Relaxed structures: GeZrO4

A uniaxial stress strained GeZrO4 along [010]. Positive strain is tensile. Indices refer to the conventional cell of the ordered crystal (Cmmm). The atoms and the rest of the lattice relaxed, so that the only stress is the imposed one.

GeZrO4 (Cmmm), relaxed in WC (SIESTA):
{"group": "Cmmm", "cell": {"a": 6.55, "b": 6.689, "c": 3.079}, "sites": [["Ge", "2c", 0, 0.5, 0.5], ["O", "4h", 0.2087, 0, 0.5], ["O", "4i", 0, 0.3156, 0], ["Zr", "2a", 0, 0, 0]]}

GeZrO4 (Cmmm), -1% uniaxial strain along [010], relaxed in PBEsol (VASP):
{"group": "Cmmm", "cell": {"a": 6.531, "b": 6.612, "c": 3.068}, "sites": [["Ge", "2c", 0, 0.5, 0.5], ["O", "4h", 0.2109, 0, 0.5], ["O", "4i", 0, 0.3165, 0], ["Zr", "2a", 0, 0, 0]]}

GeZrO4 (Cmmm), -1% uniaxial strain along [010], relaxed in WC (SIESTA):
{"group": "Cmmm", "cell": {"a": 6.543, "b": 6.622, "c": 3.087}, "sites": [["Ge", "2c", 0, 0.5, 0.5], ["O", "4h", 0.2089, 0, 0.5], ["O", "4i", 0, 0.3156, 0], ["Zr", "2a", 0, 0, 0]]}

GeZrO4 (Cmmm), +1% uniaxial strain along [010], relaxed in PBEsol (VASP):
{"group": "Cmmm", "cell": {"a": 6.543, "b": 6.745, "c": 3.054}, "sites": [["Ge", "2c", 0, 0.5, 0.5], ["O", "4h", 0.2105, 0, 0.5], ["O", "4i", 0, 0.3165, 0], ["Zr", "2a", 0, 0, 0]]}

GeZrO4 (Cmmm), +1% uniaxial strain along [010], relaxed in WC (SIESTA):
{"group": "Cmmm", "cell": {"a": 6.557, "b": 6.755, "c": 3.073}, "sites": [["Ge", "2c", 0, 0.5, 0.5], ["O", "4h", 0.2085, 0, 0.5], ["O", "4i", 0, 0.3156, 0], ["Zr", "2a", 0, 0, 0]]}

GeZrO4 (Cmmm), +2% uniaxial strain along [010], relaxed in PBEsol (VASP):
{"group": "Cmmm", "cell": {"a": 6.549, "b": 6.812, "c": 3.047}, "sites": [["Ge", "2c", 0, 0.5, 0.5], ["O", "4h", 0.2102, 0, 0.5], ["O", "4i", 0, 0.3168, 0], ["Zr", "2a", 0, 0, 0]]}

GeZrO4 (Cmmm), +2% uniaxial strain along [010], relaxed in WC (SIESTA):
{"group": "Cmmm", "cell": {"a": 6.564, "b": 6.822, "c": 3.067}, "sites": [["Ge", "2c", 0, 0.5, 0.5], ["O", "4h", 0.2082, 0, 0.5], ["O", "4i", 0, 0.3157, 0], ["Zr", "2a", 0, 0, 0]]}

GeZrO4 (Cmmm), +2% uniaxial strain along [010], other dimensions held, relaxed in PBEsol (VASP):
{"group": "Cmmm", "cell": {"a": 6.537, "b": 6.812, "c": 3.06}, "sites": [["Ge", "2c", 0, 0.5, 0.5], ["O", "4h", 0.21, 0, 0.5], ["O", "4i", 0, 0.3167, 0], ["Zr", "2a", 0, 0, 0]]}

GeZrO4 (Cmmm), +2% uniaxial strain along [010], other dimensions held, relaxed in WC (SIESTA):
{"group": "Cmmm", "cell": {"a": 6.55, "b": 6.822, "c": 3.079}, "sites": [["Ge", "2c", 0, 0.5, 0.5], ["O", "4h", 0.208, 0, 0.5], ["O", "4i", 0, 0.3157, 0], ["Zr", "2a", 0, 0, 0]]}
